Relaxed structures: HgZnSe2

Biaxial strain was applied to HgZnSe2 in the (0001) plane. Positive strain is tensile. Indices refer to the conventional cell of the ordered crystal (P3m1). The atoms and the rest of the lattice relaxed, so that the only stress is the imposed one.

HgZnSe2 (P3m1), relaxed in r2SCAN (VASP):
{"group": "P3m1", "cell": {"a": 4.169, "c": 34.632}, "sites": [["Hg", "1b", "1/3", "2/3", 0.2985], ["Hg", "1b", "1/3", "2/3", 0.5142], ["Hg", "1b", "1/3", "2/3", 0.9913], ["Hg", "1c", "2/3", "1/3", 0.0992], ["Hg", "1c", "2/3", "1/3", 0.4062], ["Se", "1a", 0, 0, 0.267], ["Se", "1a", 0, 0, 0.6827], ["Se", "1a", 0, 0, 0.9597], ["Se", "1b", "1/3", "2/3", 0.0672], ["Se", "1b", "1/3", "2/3", 0.3744], ["Se", "1b", "1/3", "2/3", 0.5906], ["Se", "1b", "1/3", "2/3", 0.8676], ["Se", "1c", "2/3", "1/3", 0.1756], ["Se", "1c", "2/3", "1/3", 0.4823], ["Se", "1c", "2/3", "1/3", 0.7751], ["Zn", "1a", 0, 0, 0.1965], ["Zn", "1a", 0, 0, 0.6118], ["Zn", "1a", 0, 0, 0.889], ["Zn", "1b", "1/3", "2/3", 0.7968], ["Zn", "1c", "2/3", "1/3", 0.7043]]}

HgZnSe2 (P3m1), -0.8% biaxial strain in the (0001) plane, relaxed in r2SCAN (VASP):
{"group": "P3m1", "cell": {"a": 4.137, "c": 34.844}, "sites": [["Hg", "1b", "1/3", "2/3", 0.2989], ["Hg", "1b", "1/3", "2/3", 0.5149], ["Hg", "1b", "1/3", "2/3", 0.9914], ["Hg", "1c", "2/3", "1/3", 0.0994], ["Hg", "1c", "2/3", "1/3", 0.4068], ["Se", "1a", 0, 0, 0.2665], ["Se", "1a", 0, 0, 0.6828], ["Se", "1a", 0, 0, 0.9591], ["Se", "1b", "1/3", "2/3", 0.0666], ["Se", "1b", "1/3", "2/3", 0.3741], ["Se", "1b", "1/3", "2/3", 0.5908], ["Se", "1b", "1/3", "2/3", 0.8671], ["Se", "1c", "2/3", "1/3", 0.1751], ["Se", "1c", "2/3", "1/3", 0.4823], ["Se", "1c", "2/3", "1/3", 0.775], ["Zn", "1a", 0, 0, 0.1965], ["Zn", "1a", 0, 0, 0.6124], ["Zn", "1a", 0, 0, 0.8889], ["Zn", "1b", "1/3", "2/3", 0.7969], ["Zn", "1c", "2/3", "1/3", 0.7047]]}

HgZnSe2 (P3m1), -0.8% biaxial strain in the (0001) plane, relaxed in PBE (Quantum ESPRESSO):
{"group": "P3m1", "cell": {"a": 4.191, "c": 35.142}, "sites": [["Hg", "1b", "1/3", "2/3", 0.2988], ["Hg", "1b", "1/3", "2/3", 0.5142], ["Hg", "1b", "1/3", "2/3", 0.9916], ["Hg", "1c", "2/3", "1/3", 0.0992], ["Hg", "1c", "2/3", "1/3", 0.4064], ["Se", "1a", 0, 0, 0.2671], ["Se", "1a", 0, 0, 0.6825], ["Se", "1a", 0, 0, 0.9598], ["Se", "1b", "1/3", "2/3", 0.0671], ["Se", "1b", "1/3", "2/3", 0.3743], ["Se", "1b", "1/3", "2/3", 0.5902], ["Se", "1b", "1/3", "2/3", 0.8674], ["Se", "1c", "2/3", "1/3", 0.1753], ["Se", "1c", "2/3", "1/3", 0.4821], ["Se", "1c", "2/3", "1/3", 0.775], ["Zn", "1a", 0, 0, 0.1967], ["Zn", "1a", 0, 0, 0.6119], ["Zn", "1a", 0, 0, 0.8892], ["Zn", "1b", "1/3", "2/3", 0.7968], ["Zn", "1c", "2/3", "1/3", 0.7045]]}

HgZnSe2 (P3m1), +0.8% biaxial strain in the (0001) plane, relaxed in r2SCAN (VASP):
{"group": "P3m1", "cell": {"a": 4.203, "c": 34.422}, "sites": [["Hg", "1b", "1/3", "2/3", 0.2981], ["Hg", "1b", "1/3", "2/3", 0.5136], ["Hg", "1b", "1/3", "2/3", 0.991], ["Hg", "1c", "2/3", "1/3", 0.0988], ["Hg", "1c", "2/3", "1/3", 0.4057], ["Se", "1a", 0, 0, 0.2675], ["Se", "1a", 0, 0, 0.6828], ["Se", "1a", 0, 0, 0.9602], ["Se", "1b", "1/3", "2/3", 0.0676], ["Se", "1b", "1/3", "2/3", 0.3747], ["Se", "1b", "1/3", "2/3", 0.5906], ["Se", "1b", "1/3", "2/3", 0.8679], ["Se", "1c", "2/3", "1/3", 0.1759], ["Se", "1c", "2/3", "1/3", 0.4825], ["Se", "1c", "2/3", "1/3", 0.7753], ["Zn", "1a", 0, 0, 0.1965], ["Zn", "1a", 0, 0, 0.6115], ["Zn", "1a", 0, 0, 0.889], ["Zn", "1b", "1/3", "2/3", 0.7967], ["Zn", "1c", "2/3", "1/3", 0.7041]]}

HgZnSe2 (P3m1), +0.8% biaxial strain in the (0001) plane, relaxed in PBE (Quantum ESPRESSO):
{"group": "P3m1", "cell": {"a": 4.259, "c": 34.735}, "sites": [["Hg", "1b", "1/3", "2/3", 0.2979], ["Hg", "1b", "1/3", "2/3", 0.5131], ["Hg", "1b", "1/3", "2/3", 0.991], ["Hg", "1c", "2/3", "1/3", 0.0985], ["Hg", "1c", "2/3", "1/3", 0.4053], ["Se", "1a", 0, 0, 0.2677], ["Se", "1a", 0, 0, 0.6829], ["Se", "1a", 0, 0, 0.9608], ["Se", "1b", "1/3", "2/3", 0.0678], ["Se", "1b", "1/3", "2/3", 0.3747], ["Se", "1b", "1/3", "2/3", 0.5903], ["Se", "1b", "1/3", "2/3", 0.8682], ["Se", "1c", "2/3", "1/3", 0.1758], ["Se", "1c", "2/3", "1/3", 0.4823], ["Se", "1c", "2/3", "1/3", 0.7755], ["Zn", "1a", 0, 0, 0.1964], ["Zn", "1a", 0, 0, 0.6114], ["Zn", "1a", 0, 0, 0.8893], ["Zn", "1b", "1/3", "2/3", 0.7968], ["Zn", "1c", "2/3", "1/3", 0.7042]]}

HgZnSe2 (P3m1), +1.6% biaxial strain in the (0001) plane, relaxed in r2SCAN (VASP):
{"group": "P3m1", "cell": {"a": 4.237, "c": 34.217}, "sites": [["Hg", "1b", "1/3", "2/3", 0.2976], ["Hg", "1b", "1/3", "2/3", 0.5131], ["Hg", "1b", "1/3", "2/3", 0.9907], ["Hg", "1c", "2/3", "1/3", 0.0983], ["Hg", "1c", "2/3", "1/3", 0.4052], ["Se", "1a", 0, 0, 0.2678], ["Se", "1a", 0, 0, 0.6831], ["Se", "1a", 0, 0, 0.9606], ["Se", "1b", "1/3", "2/3", 0.0679], ["Se", "1b", "1/3", "2/3", 0.3749], ["Se", "1b", "1/3", "2/3", 0.5908], ["Se", "1b", "1/3", "2/3", 0.8682], ["Se", "1c", "2/3", "1/3", 0.1761], ["Se", "1c", "2/3", "1/3", 0.4826], ["Se", "1c", "2/3", "1/3", 0.7757], ["Zn", "1a", 0, 0, 0.1963], ["Zn", "1a", 0, 0, 0.6114], ["Zn", "1a", 0, 0, 0.889], ["Zn", "1b", "1/3", "2/3", 0.7966], ["Zn", "1c", "2/3", "1/3", 0.704]]}

HgZnSe2 (P3m1), +1.6% biaxial strain in the (0001) plane, relaxed in PBE (Quantum ESPRESSO):
{"group": "P3m1", "cell": {"a": 4.292, "c": 34.553}, "sites": [["Hg", "1b", "1/3", "2/3", 0.2976], ["Hg", "1b", "1/3", "2/3", 0.5125], ["Hg", "1b", "1/3", "2/3", 0.9908], ["Hg", "1c", "2/3", "1/3", 0.0982], ["Hg", "1c", "2/3", "1/3", 0.4049], ["Se", "1a", 0, 0, 0.2682], ["Se", "1a", 0, 0, 0.6829], ["Se", "1a", 0, 0, 0.9612], ["Se", "1b", "1/3", "2/3", 0.0682], ["Se", "1b", "1/3", "2/3", 0.375], ["Se", "1b", "1/3", "2/3", 0.5903], ["Se", "1b", "1/3", "2/3", 0.8685], ["Se", "1c", "2/3", "1/3", 0.1761], ["Se", "1c", "2/3", "1/3", 0.4824], ["Se", "1c", "2/3", "1/3", 0.7757], ["Zn", "1a", 0, 0, 0.1965], ["Zn", "1a", 0, 0, 0.611], ["Zn", "1a", 0, 0, 0.8893], ["Zn", "1b", "1/3", "2/3", 0.7967], ["Zn", "1c", "2/3", "1/3", 0.7039]]}

HgZnSe2 (P3m1), +1.6% biaxial strain in the (0001) plane, other dimensions held, relaxed in r2SCAN (VASP):
{"group": "P3m1", "cell": {"a": 4.237, "c": 34.634}, "sites": [["Hg", "1b", "1/3", "2/3", 0.2981], ["Hg", "1b", "1/3", "2/3", 0.5133], ["Hg", "1b", "1/3", "2/3", 0.991], ["Hg", "1c", "2/3", "1/3", 0.0987], ["Hg", "1c", "2/3", "1/3", 0.4056], ["Se", "1a", 0, 0, 0.2677], ["Se", "1a", 0, 0, 0.6827], ["Se", "1a", 0, 0, 0.9604], ["Se", "1b", "1/3", "2/3", 0.0677], ["Se", "1b", "1/3", "2/3", 0.3749], ["Se", "1b", "1/3", "2/3", 0.5905], ["Se", "1b", "1/3", "2/3", 0.8679], ["Se", "1c", "2/3", "1/3", 0.1759], ["Se", "1c", "2/3", "1/3", 0.4825], ["Se", "1c", "2/3", "1/3", 0.7753], ["Zn", "1a", 0, 0, 0.1967], ["Zn", "1a", 0, 0, 0.6114], ["Zn", "1a", 0, 0, 0.8891], ["Zn", "1b", "1/3", "2/3", 0.7967], ["Zn", "1c", "2/3", "1/3", 0.7041]]}

HgZnSe2 (P3m1), +1.6% biaxial strain in the (0001) plane, other dimensions held, relaxed in PBE (Quantum ESPRESSO):
{"group": "P3m1", "cell": {"a": 4.292, "c": 34.935}, "sites": [["Hg", "1b", "1/3", "2/3", 0.2978], ["Hg", "1b", "1/3", "2/3", 0.5127], ["Hg", "1b", "1/3", "2/3", 0.9911], ["Hg", "1c", "2/3", "1/3", 0.0984], ["Hg", "1c", "2/3", "1/3", 0.4051], ["Se", "1a", 0, 0, 0.268], ["Se", "1a", 0, 0, 0.6826], ["Se", "1a", 0, 0, 0.9611], ["Se", "1b", "1/3", "2/3", 0.068], ["Se", "1b", "1/3", "2/3", 0.3748], ["Se", "1b", "1/3", "2/3", 0.59], ["Se", "1b", "1/3", "2/3", 0.8683], ["Se", "1c", "2/3", "1/3", 0.1759], ["Se", "1c", "2/3", "1/3", 0.4822], ["Se", "1c", "2/3", "1/3", 0.7755], ["Zn", "1a", 0, 0, 0.1967], ["Zn", "1a", 0, 0, 0.6112], ["Zn", "1a", 0, 0, 0.8896], ["Zn", "1b", "1/3", "2/3", 0.7969], ["Zn", "1c", "2/3", "1/3", 0.7041]]}
